Hf6ZrTiN8 (Cm)

Hf6ZrTiN8 was built from Hf3ZrN4 (Imm2; itself made from HfN by substitution) by replacing 50% of the Zr by Ti in an ordered pattern.

Method
The geometry is from PBE (our DFT code, 420 eV cutoff) under symmetry constraints. Values from the machine-learned potential SevenNet-l3i5 follow a separate relaxation.

Computing times, on virtual CPUs of a shared Intel Xeon (Granite Rapids) server
Method | k-points | One run
PBE (our DFT code) | 6×6×6 | 4.2 min on 2 CPUs
r2SCAN (VASP) | 6×6×6 | not given
SevenNet-l3i5 | n/a | 1.1 s on 1 CPU
One run is the wall time to compute the 16-atom cell from scratch, at fixed geometry with those k-points, plus any analysis of its bands, orbitals and charges, which differs between methods.

The density of states is a broadened average over interpolated bands, and can be 20% or more from the value at the Fermi level itself.

Structure
The crystal is monoclinic, Cm (No. 8), with a = 6.281 Å, b = 10.854 Å, c = 6.280 Å, β = 120.0°. Its sites are N 4b (0.497, 0.3763, 0.499), 4b (0.003, 0.1250, 0.001), 4b (0.001, 0.3754, 0.496), 4b (0.000, 0.3756, 0.005); Ti 2a (0.666, 0, 0.333); Zr 2a (0.665, 0, 0.833); Hf 4b (0.334, 0.2505, 0.167), 4b (0.333, 0.2511, 0.665), 2a (0.168, 0, 0.335), 2a (0.168, 0, 0.834).

Properties
Property | PBE | SevenNet-l3i5
Formation energy (eV/atom) | −1.622 | −1.726
Volume per atom (Å³) | 11.59 | 11.58
Bulk modulus (GPa) | n/a | 274
Density of states within 0.4 eV of E_F (states/eV per atom) | 0.28 | n/a

It has no band gap in PBE.

Stability
At 0 K, SevenNet-l3i5 finds no imaginary vibration at the zone centre.